Computed properties of Cs2AgBiI2Br4 (I4/mmm)

This crystal was derived from Cs2AgBiBr6 (Fm-3m) by replacing 33.3% of the Br by I in an ordered pattern.

How was it computed?
r2SCAN: meta-GGA DFT (VASP), gave the structure
HSE06@PBE: hybrid DFT (GPAW), at the r2SCAN geometry

Computing times, on virtual CPUs of a shared Intel Xeon server
Method | k-points | One run
r2SCAN (VASP) | 4×4×4 | not given
r2SCAN (GPAW) | 4×4×4 | 4.4 min on 8 CPUs
MS2 (VASP) | 4×4×4 | not given
HSE06@PBE (GPAW) | 2×2×2 | 53 s on 4 CPUs
One run is the wall time to compute the 10-atom cell from scratch, at fixed geometry with those k-points, plus any analysis of its bands, orbitals and charges, which differs between methods.

A machine-learned potential finds that this structure, once disturbed, distorts and gains at least 13 meV per atom. Spin-orbit coupling is left out of the properties listed below, though the crystal holds Bi and I. The formation energy's elemental references include the Br2 molecule and the I2 molecule.

What does the calculation predict?
Band gap (eV): r2SCAN gives 1.32, HSE06@PBE gives 1.73
Formation energy (eV/atom): r2SCAN gives −1.323
Volume per atom (Å³): r2SCAN gives 39.24
Harmonic-mean electron mass (m_e): r2SCAN gives 0.269

In r2SCAN the gap is indirect; the valence edge is mainly I p, Ag d and Br p; the conduction edge is mainly Bi p and Ag s. PBEsol in the program VASP disagrees on the band gap, giving 0.81 eV.

What has been measured?
The measured band gap is 2.2 eV (Wu et al., 2021; on samples of about this composition whose sites are disordered), while HSE06@PBE gives 1.73 eV.

What is known of its stability?
At 0 K, the machine-learned potential PET-MAD-S 1.6 finds it unstable, with imaginary vibration at the zone centre (down to 29i cm⁻¹).

Where are the atoms?
The crystal is tetragonal (I4/mmm). Its primitive cell in extended XYZ format, in Å:
10
Lattice="4.0458 4.0458 5.7217 4.2374 -4.2374 5.7217 8.2832 -0.1916 0" pbc="T T T"
I 10.35 -2.258 5.722
I 6.217 1.875 5.722
Br 8.283 -0.192 2.863
Br 10.304 1.83 5.722
Br 6.262 -2.213 5.722
Br 8.283 -0.192 8.58
Ag 8.283 -0.192 5.722
Cs 12.425 -0.287 8.582
Cs 4.142 -0.096 2.861
Bi 0 0 0